Tetragonal Sc3In2Al from first principles

The starting structure is a calculated one from the Alexandria database (agm003438934).

How was it computed?
r2SCAN: meta-GGA DFT (our DFT code), gave the structure
PBEsol: plane-wave DFT (our DFT code), relaxed for itself

Computing times, on virtual CPUs of a shared AMD EPYC server
Method | k-points | One run
r2SCAN (our DFT code) | 12×12×3 | 41 s on 1 CPU
PBEsol (our DFT code) | 12×12×3 | 23 s on 1 CPU
r2SCAN+SOC (our DFT code) | 12×12×3 | 71 s on 1 CPU
rMS-RPBEl (VASP) | 12×12×3 | not given
HSEsol (our DFT code) | 10×10×3 | 35 s on 4 CPUs
HSE06 (our DFT code) | 10×10×3 | 37 s on 4 CPUs
One run is the wall time to compute the 6-atom cell from scratch, at fixed geometry with those k-points, plus any analysis of its bands, orbitals and charges, which differs between methods.

The plasma energy is the unscreened one, from the bands' slopes on the Fermi surface, which was sampled on a fine grid of its own, and not on the k-mesh. It is not the plasmon's energy, which is shifted by transitions between bands. Among metals that have been measured, Drude fits to optical data mostly come within 10% of such values for simple and noble metals. They are up to about 40% lower for transition metals and their compounds, and lower still for strongly correlated ones. The mean over directions is a root mean square. The resistivity is only the part that phonons cause in a perfect, ordered crystal, by the Boltzmann equation with harmonic phonons and no thermal expansion. In tests, half of 74 compounds measured 1.1 to 2 times r2SCAN's value, or 1.2 to 2.1 times PBEsol's, in part from their defects. A quarter measured more, carbides often several times as much, and a few about a third less than was computed. The mean over directions is the inverse of the mean conductivity, and is near a polycrystal's value.

Where are the atoms?
The crystal is tetragonal (P4/mmm). Its primitive cell in POSCAR format:
Sc3In2Al
1.0
3.1814 0 0
0 3.1814 0
0 0 12.6151
Al Sc In
1 3 2
Direct
0.5 0.5 0.5
0 0 0
0 0 0.3449
0 0 0.6551
0.5 0.5 0.1709
0.5 0.5 0.8291

What does the calculation predict?
Method | Formation energy (eV/atom) | Volume per atom (Å³) | Resistivity from phonons at 300 K (mean over directions), in μΩ cm | Drude plasma energy (mean over directions), in eV
r2SCAN | −0.525 | 21.28 | n/a | 3.56
PBEsol | −0.484 | 20.68 | 29.7 | 3.50

It has no band gap in r2SCAN, and the states at the Fermi level are mainly Sc d. It has none in HSEsol or HSE06 either.

What is known of its stability?
At 0 K, PBEsol finds no imaginary vibration in a supercell of 192 atoms.